Relaxed structures: Hf5S6Te4

In Hf5S6Te4, one S atom in 18 (site 2 of 6) was replaced by P or Se. All runs used one cell of 45 atoms, in which the atoms and the lattice relaxed.

P substituting for S (site 2 of 6) in Hf5S6Te4 (P3m1), 1 in 18, relaxed in r2SCAN+D3(BJ) (VASP):
{"group": "P31m", "cell": {"a": 6.496, "c": 31.183}, "sites": [["Hf", "3c", 0, 0.3269, 0.6018], ["Hf", "3c", 0, 0.3333, 0.7813], ["Hf", "3c", 0, "1/3", 0.1927], ["Hf", "3c", 0, "1/3", 0.9873], ["Hf", "3c", 0, 0.3335, 0.424], ["P", "1a", 0, 0, 0.5565], ["S", "1a", 0, 0, 0.1508], ["S", "1a", 0, 0, 0.7404], ["S", "1a", 0, 0, 0.9457], ["S", "2b", "1/3", "2/3", 0.1508], ["S", "2b", "1/3", "2/3", 0.5584], ["S", "2b", "1/3", "2/3", 0.7404], ["S", "2b", "1/3", "2/3", 0.9457], ["S", "3c", 0, 0.6664, 0.6468], ["S", "3c", 0, 0.6671, 0.4649], ["Te", "1a", 0, 0, 0.3629], ["Te", "2b", "1/3", "2/3", 0.3628], ["Te", "3c", 0, 0.6667, 0.8425], ["Te", "3c", 0, 0.6667, 0.2532], ["Te", "3c", 0, 0.6667, 0.0479]]}

P substituting for S (site 2 of 6) in Hf5S6Te4 (P3m1), 1 in 18, relaxed in rev-vdW-DF2 (VASP):
{"group": "P31m", "cell": {"a": 6.465, "c": 31.063}, "sites": [["Hf", "3c", 0, 0.3268, 0.6016], ["Hf", "3c", 0, 0.3333, 0.7813], ["Hf", "3c", 0, 0.3333, 0.1927], ["Hf", "3c", 0, "1/3", 0.9876], ["Hf", "3c", 0, 0.3336, 0.4238], ["P", "1a", 0, 0, 0.555], ["S", "1a", 0, 0, 0.1499], ["S", "1a", 0, 0, 0.7395], ["S", "1a", 0, 0, 0.9449], ["S", "2b", "1/3", "2/3", 0.1499], ["S", "2b", "1/3", "2/3", 0.5571], ["S", "2b", "1/3", "2/3", 0.7395], ["S", "2b", "1/3", "2/3", 0.9449], ["S", "3c", 0, 0.6654, 0.6476], ["S", "3c", 0, 0.6675, 0.4657], ["Te", "1a", 0, 0, 0.3614], ["Te", "2b", "1/3", "2/3", 0.3613], ["Te", "3c", 0, 0.6667, 0.8438], ["Te", "3c", 0, 0.6667, 0.2545], ["Te", "3c", 0, "2/3", 0.0494]]}

Se substituting for S (site 2 of 6) in Hf5S6Te4 (P3m1), 1 in 18, relaxed in r2SCAN+D3(BJ) (VASP):
{"group": "P31m", "cell": {"a": 6.503, "c": 31.425}, "sites": [["Hf", "3c", 0, 0.6626, 0.3959], ["Hf", "3c", 0, 0.6667, 0.2154], ["Hf", "3c", 0, "2/3", 0.0118], ["Hf", "3c", 0, 0.6667, 0.8085], ["Hf", "3c", 0, 0.6667, 0.58], ["S", "1a", 0, 0, 0.0533], ["S", "1a", 0, 0, 0.2566], ["S", "1a", 0, 0, 0.85], ["S", "2b", "1/3", "2/3", 0.0533], ["S", "2b", "1/3", "2/3", 0.2566], ["S", "2b", "1/3", "2/3", 0.4399], ["S", "2b", "1/3", "2/3", 0.85], ["S", "3c", 0, 0.3305, 0.3524], ["S", "3c", 0, 0.3338, 0.5387], ["Se", "1a", 0, 0, 0.4453], ["Te", "1a", 0, 0, 0.64], ["Te", "2b", "1/3", "2/3", 0.64], ["Te", "3c", 0, "1/3", 0.7486], ["Te", "3c", 0, "1/3", 0.9519], ["Te", "3c", 0, 0.3333, 0.1553]]}

Se substituting for S (site 2 of 6) in Hf5S6Te4 (P3m1), 1 in 18, relaxed in rev-vdW-DF2 (VASP):
{"group": "P31m", "cell": {"a": 6.472, "c": 31.301}, "sites": [["Hf", "3c", 0, 0.3333, 0.4199], ["Hf", "3c", 0, "1/3", 0.1916], ["Hf", "3c", 0, "1/3", 0.9882], ["Hf", "3c", 0, 0.3333, 0.7846], ["Hf", "3c", 0, 0.3374, 0.604], ["S", "1a", 0, 0, 0.1491], ["S", "1a", 0, 0, 0.7425], ["S", "1a", 0, 0, 0.9458], ["S", "2b", "1/3", "2/3", 0.1491], ["S", "2b", "1/3", "2/3", 0.559], ["S", "2b", "1/3", "2/3", 0.7425], ["S", "2b", "1/3", "2/3", 0.9458], ["S", "3c", 0, 0.6662, 0.462], ["S", "3c", 0, 0.6695, 0.6484], ["Se", "1a", 0, 0, 0.5534], ["Te", "1a", 0, 0, 0.3586], ["Te", "2b", "1/3", "2/3", 0.3586], ["Te", "3c", 0, "2/3", 0.0495], ["Te", "3c", 0, 0.6667, 0.2528], ["Te", "3c", 0, 0.6667, 0.8459]]}
